Relaxed structures: NaInTe2

In NaInTe2 at 1 GPa, every In atom was replaced by Al, Sc or Ga. Each began in the structure of NaInTe2, and the atoms and the lattice relaxed at 1 GPa within its symmetry.

NaInTe2 (I4/mcm), at 1 GPa, relaxed in PBE+D3(BJ) (our DFT code):
{"group": "I4/mcm", "cell": {"a": 8.055, "c": 7.078}, "sites": [["In", "4b", 0, 0.5, 0.25], ["Na", "4a", 0, 0, 0.25], ["Te", "8h", 0.1933, 0.3067, 0]]}

NaAlTe2 (I4/mcm), at 1 GPa, relaxed in r2SCAN (our DFT code):
{"group": "I4/mcm", "cell": {"a": 8.16, "c": 6.804}, "sites": [["Al", "4b", 0, 0.5, 0.25], ["Na", "4a", 0, 0, 0.25], ["Te", "8h", 0.1743, 0.3257, 0]]}

NaAlTe2 (I4/mcm), at 1 GPa, relaxed in PBEsol (VASP):
{"group": "I4/mcm", "cell": {"a": 8.01, "c": 6.73}, "sites": [["Al", "4b", 0, 0.5, 0.25], ["Na", "4a", 0, 0, 0.25], ["Te", "8h", 0.1796, 0.3204, 0]]}

NaAlTe2 (I4/mcm), at 1 GPa, relaxed in PBE+D3(BJ) (our DFT code):
{"group": "I4/mcm", "cell": {"a": 7.951, "c": 6.714}, "sites": [["Al", "4b", 0, 0.5, 0.25], ["Na", "4a", 0, 0, 0.25], ["Te", "8h", 0.1808, 0.3192, 0]]}

NaScTe2 (I4/mcm), at 1 GPa, relaxed in r2SCAN (our DFT code):
{"group": "I4/mcm", "cell": {"a": 8.126, "c": 7.386}, "sites": [["Na", "4a", 0, 0, 0.25], ["Sc", "4b", 0, 0.5, 0.25], ["Te", "8h", 0.1836, 0.3164, 0]]}

NaScTe2 (I4/mcm), at 1 GPa, relaxed in PBEsol (VASP):
{"group": "I4/mcm", "cell": {"a": 7.904, "c": 7.298}, "sites": [["Na", "4a", 0, 0, 0.25], ["Sc", "4b", 0, 0.5, 0.25], ["Te", "8h", 0.1898, 0.3102, 0]]}

NaScTe2 (I4/mcm), at 1 GPa, relaxed in PBE+D3(BJ) (our DFT code):
{"group": "I4/mcm", "cell": {"a": 7.834, "c": 7.285}, "sites": [["Na", "4a", 0, 0, 0.25], ["Sc", "4b", 0, 0.5, 0.25], ["Te", "8h", 0.1925, 0.3075, 0]]}

NaGaTe2 (I4/mcm), at 1 GPa, relaxed in r2SCAN (our DFT code):
{"group": "I4/mcm", "cell": {"a": 8.125, "c": 6.797}, "sites": [["Ga", "4b", 0, 0.5, 0.25], ["Na", "4a", 0, 0, 0.25], ["Te", "8h", 0.176, 0.324, 0]]}

NaGaTe2 (I4/mcm), at 1 GPa, relaxed in PBEsol (VASP):
{"group": "I4/mcm", "cell": {"a": 7.986, "c": 6.693}, "sites": [["Ga", "4b", 0, 0.5, 0.25], ["Na", "4a", 0, 0, 0.25], ["Te", "8h", 0.1812, 0.3188, 0]]}

NaGaTe2 (I4/mcm), at 1 GPa, relaxed in PBE+D3(BJ) (our DFT code):
{"group": "I4/mcm", "cell": {"a": 7.94, "c": 6.703}, "sites": [["Ga", "4b", 0, 0.5, 0.25], ["Na", "4a", 0, 0, 0.25], ["Te", "8h", 0.1832, 0.3168, 0]]}
